Relaxed structures: TaNbO5

Biaxial strain was applied to TaNbO5 in the (001) plane. Positive strain is tensile. Indices refer to the conventional cell of the ordered crystal (Pm). The atoms and the rest of the lattice relaxed, so that the only stress is the imposed one.

TaNbO5 (Pm), -1.6% biaxial strain in the (001) plane, relaxed in PBEsol:
{"group": "Pm", "cell": {"a": 3.777, "b": 3.791, "c": 6.844, "beta": 106.01}, "sites": [["Nb", "1a", 0.3753, 0, 0.2181], ["O", "1a", 0.1853, 0, 0.8751], ["O", "1a", 0.5581, 0, 0.5011], ["O", "1a", 0.8096, 0, 0.1243], ["O", "1b", 0.3119, 0.5, 0.2053], ["O", "1b", 0.6019, 0.5, 0.7815], ["Ta", "1a", 0.658, 0, 0.7946]]}

TaNbO5 (Pm), -0.8% biaxial strain in the (001) plane, relaxed in PBEsol:
{"group": "Pm", "cell": {"a": 3.807, "b": 3.822, "c": 6.81, "beta": 105.99}, "sites": [["Nb", "1a", 0.3687, 0, 0.2153], ["O", "1a", 0.1853, 0, 0.8715], ["O", "1a", 0.5345, 0, 0.5006], ["O", "1a", 0.8104, 0, 0.1268], ["O", "1b", 0.3208, 0.5, 0.2006], ["O", "1b", 0.6235, 0.5, 0.7895], ["Ta", "1a", 0.6568, 0, 0.7957]]}

TaNbO5 (Pm), +0.8% biaxial strain in the (001) plane, relaxed in PBEsol:
{"group": "Pm", "cell": {"a": 3.869, "b": 3.884, "c": 6.754, "beta": 106.48}, "sites": [["Nb", "1a", 0.357, 0, 0.2111], ["O", "1a", 0.1841, 0, 0.8671], ["O", "1a", 0.5032, 0, 0.5], ["O", "1a", 0.8137, 0, 0.1299], ["O", "1b", 0.3433, 0.5, 0.1977], ["O", "1b", 0.6486, 0.5, 0.7965], ["Ta", "1a", 0.65, 0, 0.7977]]}

TaNbO5 (Pm), +1.6% biaxial strain in the (001) plane, relaxed in PBEsol:
{"group": "Pm", "cell": {"a": 3.9, "b": 3.915, "c": 6.733, "beta": 106.8}, "sites": [["Nb", "1a", 0.3547, 0, 0.2094], ["O", "1a", 0.1829, 0, 0.8656], ["O", "1a", 0.5001, 0, 0.4998], ["O", "1a", 0.8152, 0, 0.1308], ["O", "1b", 0.3485, 0.5, 0.1981], ["O", "1b", 0.6492, 0.5, 0.7979], ["Ta", "1a", 0.6494, 0, 0.7985]]}

TaNbO5 (Pm), +1.6% biaxial strain in the (001) plane, other dimensions held, relaxed in PBEsol:
{"group": "Pm", "cell": {"a": 3.9, "b": 3.915, "c": 6.781, "beta": 106.23}, "sites": [["Nb", "1a", 0.3559, 0, 0.211], ["O", "1a", 0.185, 0, 0.8667], ["O", "1a", 0.5023, 0, 0.4997], ["O", "1a", 0.8119, 0, 0.129], ["O", "1b", 0.3424, 0.5, 0.1994], ["O", "1b", 0.6516, 0.5, 0.7963], ["Ta", "1a", 0.6509, 0, 0.7978]]}
